Tetragonal WTeCr2O12 from first principles

This crystal was derived from WMoO6 (P4cc; itself made from WO3 by substitution) by replacing 50% of the W by Te in an ordered pattern, then replacing Mo by Cr.

We optimised the atoms and lattice with plane-wave PBEsol, keeping the symmetry. For comparison we relaxed it with the machine-learned potential PET-MAD-S 1.6.

Computing times, on virtual CPUs of a shared Intel Xeon (Granite Rapids) server
Method | k-points | One run
PBEsol | 6×6×4 | 2 min on 1 CPU
PET-MAD-S 1.6 | n/a | under 1 s on 1 CPU
One run is the wall time to compute the 16-atom cell from scratch, at fixed geometry with those k-points, plus any analysis of its bands, orbitals and charges, which differs between methods.

A machine-learned potential finds that this structure, once disturbed, distorts and gains at least 17 meV per atom. The properties listed below are for a state with no moment on Cr. Spin-orbit coupling is left out of the properties listed below, though the crystal holds Te and W.

Property | Method and value
Band gap (eV) | PBEsol gives 0.02
Formation energy (eV/atom) | PBEsol gives −1.464
Volume per atom (Å³) | PBEsol gives 12.12, PET-MAD-S 1.6 gives 12.19

The PBEsol gap is so narrow that the bands may be crossed or inverted.

At 0 K, PET-MAD-S 1.6 finds it unstable, with imaginary vibration at the zone centre (down to 269i cm⁻¹).

Tetragonal, P4 (No. 75), with a = 5.015 Å, c = 7.712 Å
O 4d (0.180, 0.301, 0.753), 4d (0.307, 0.171, 0.259), 1a (0, 0, 0.007), 1b (1/2, 1/2, 0.506), 1a (0, 0, 0.507), 1b (1/2, 1/2, 0.003)
Cr 1a (0, 0, 0.209), 1a (0, 0, 0.709)
Te 1b (1/2, 1/2, 0.255)
W 1b (1/2, 1/2, 0.756)